Al7N5Sb2 (R3m)

Al7N5Sb2 was derived from In7P5Sb2 (R3m; itself made from InP by substitution) by replacing In by Al, then replacing P by N.

How was it computed?
r2SCAN: meta-GGA DFT (our DFT code), gave the structure
PBEsol: plane-wave DFT (our DFT code), relaxed for itself
PET-OMat-S: machine-learned potential, relaxed for itself

Computing times, on virtual CPUs of a shared AMD EPYC server
Method | k-points | One run
r2SCAN (our DFT code) | 10×10×10 | 2.8 min on 1 CPU
PBEsol (our DFT code) | 10×10×10 | 1.9 min on 1 CPU
LAK (VASP) | 10×10×10 | not given
HSE06 (our DFT code) | 10×10×10 | 75 s on 16 CPUs
PET-OMat-S | n/a | under 1 s on 1 CPU
One run is the wall time to compute the 14-atom cell from scratch, at fixed geometry with those k-points, plus any analysis of its bands, orbitals and charges, which differs between methods.

An atom moved by 1.4 Å as the cell relaxed, so its bonds may not be those that it was built with. The cell's proportions changed by 38% as it relaxed. A machine-learned potential finds that this structure, once disturbed, distorts and gains at least 32 meV per atom. The density of states is a broadened average over interpolated bands, and can be 20% or more from the value at the Fermi level itself.

Where are the atoms?
The crystal is trigonal (R3m). Its primitive cell in POSCAR format:
Al7N5Sb2
1.0
3.0895 0 0
-1.5448 -2.6756 0
0 1.7837 -25.0557
N Al Sb
5 7 2
Direct
0.0358 0.0716 0.1074
0.736 0.472 0.208
0.1861 0.3722 0.5583
0.8861 0.7721 0.6582
0.3358 0.6717 0.0075
0.0105 0.021 0.0316
0.7107 0.4215 0.1322
0.4111 0.8222 0.2333
0.1606 0.3212 0.4819
0.8607 0.7215 0.5822
0.5611 0.1222 0.6833
0.3104 0.6208 0.9312
0.4475 0.8949 0.3424
0.5975 0.1951 0.7926

What does the calculation predict?
Property | r2SCAN | PBEsol | PET-OMat-S
Formation energy (eV/atom) | −0.963 | −0.878 | −0.853
Volume per atom (Å³) | 14.79 | 14.44 | 15.26
Density of states within 0.4 eV of E_F (states/eV per atom) | 0.13 | 0.13 | n/a
Highest phonon at Γ (cm⁻¹) | 807 | 772 | 783

It has no band gap in r2SCAN. It has none in HSE06 either.

What is known of its stability?
At 0 K, r2SCAN finds it unstable, with imaginary vibration at the zone centre (down to 28i cm⁻¹).